Trigonal Ga2SSe2 from first principles

Ga2SSe2 was built from In2SSe2 (C2/m; itself made from In2Se3 by substitution) by replacing In by Ga.

Structure relaxed by r2SCAN+D3(BJ) in the program VASP. Also run on that structure: the hybrid HSE06+D3(BJ) (VASP) and TM (VASP). Relaxed separately: rev-vdW-DF2 (VASP).

Computing times, on virtual CPUs of a shared Intel Xeon server
Method | k-points | One run
r2SCAN+D3(BJ) (VASP) | 11×11×4 | not given
r2SCAN+D3(BJ) (GPAW) | 11×11×4 | 1.9 min on 2 CPUs
rev-vdW-DF2 (VASP) | 11×11×4 | not given
TM (VASP) | 11×11×4 | not given
HSE06+D3(BJ) (VASP) | 6×6×2 | not given
HSE12 (VASP) | 6×6×2 | not given
One run is the wall time to compute the 5-atom cell from scratch, at fixed geometry with those k-points, plus any analysis of its bands, orbitals and charges, which differs between methods.

A machine-learned potential finds that this structure, once disturbed, distorts and gains at least 47 meV per atom. The formation energy's elemental references include the S8 molecule. TM is Tao and Mo's meta-GGA, which comes from an expansion of the density matrix. TM typically makes a semiconductor's gap 1.0 eV too narrow. The density of states is a broadened average over interpolated bands, and can be 20% or more from the value at the Fermi level itself.

Property | r2SCAN+D3(BJ) | HSE06+D3(BJ) | rev-vdW-DF2 | TM
Band gap (eV) | 0.06 | 0.47 | 0.00 | 0.00
Formation energy (eV/atom) | −0.569 | n/a | −0.476 | n/a
Volume per atom (Å³) | 21.10 | n/a | 21.41 | n/a
Density of states at E_F (states/eV per atom) | n/a | n/a | 0.37 | 0.24

The crystal is trigonal (P-3m1). Its primitive cell in extended XYZ format, in Å:
5
Lattice="3.1569 -1.8226 0.0047 3.1569 1.8226 0.0047 -0.0137 0 9.1686" pbc="T T T"
S 0 0 0
Se 4.205 0 2.931
Se 2.095 0 6.248
Ga 4.198 0 7.501
Ga 2.102 0 1.677